Trigonal Co2Ni2Al3 from first principles

The starting structure is that of Al (Fm-3m), with 2/7 of the Al replaced by Ni and 2/7 of the Al replaced by Co in one ordered arrangement.

Method
Quantum ESPRESSO relaxed the cell in PBEsol, with GBRV 1.5 ultrasoft PBEsol pseudopotentials, cutoffs of 45 Ry for the orbitals and 360 Ry for the density, and Gaussian smearing of 0.1 eV. That geometry also served for r2SCAN (VASP) and PBE (VASP). A copy was also relaxed with the machine-learned potential PET-OMat-S.

Computing times, on virtual CPUs of a shared server
Method | k-points | One run
PBEsol (Quantum ESPRESSO) | 15×15×15 | 14 min on 16 CPUs
PBE (VASP) | 15×15×15 | not given
r2SCAN (VASP) | 15×15×15 | not given
PET-OMat-S | n/a | under 1 s on 1 CPU
One run is the wall time to compute the 7-atom cell from scratch, at fixed geometry with those k-points, plus any analysis of its bands, orbitals and charges, which differs between methods.

The density of states is a broadened average over interpolated bands, and can be 20% or more from the value at the Fermi level itself. The spins were started parallel, and another order may lie lower. The k-mesh alone can make changes of about 3% in the density of states, so its trend here is hardly resolved.

Structure
Trigonal, R-3m (No. 166, hexagonal axes), with a = 2.649 Å, c = 41.733 Å
Al 3b (0, 0, 1/2), 6c (0, 0, 0.3617)
Co 6c (0, 0, 0.0744)
Ni 6c (0, 0, 0.2130)

Properties
Property | Method and value
Formation energy (eV/atom) | PBEsol gives −0.086, PET-OMat-S gives −0.116
Spin moment per atom (μB) | PBEsol gives 0.45, r2SCAN gives 0.54, PBE gives 0.37
Volume per atom (Å³) | PBEsol gives 12.07, PET-OMat-S gives 12.39
Bulk modulus (GPa) | PET-OMat-S gives 139
Density of states at E_F (states/eV per atom) | PBEsol gives 1.03, r2SCAN gives 0.77, PBE gives 1.10

It has no band gap in PBEsol, and the states at the Fermi level are mainly Co d and Ni d. In VASP, PBEsol converged to another spin state.

Stability
At 0 K, PET-OMat-S finds no imaginary vibration at the zone centre.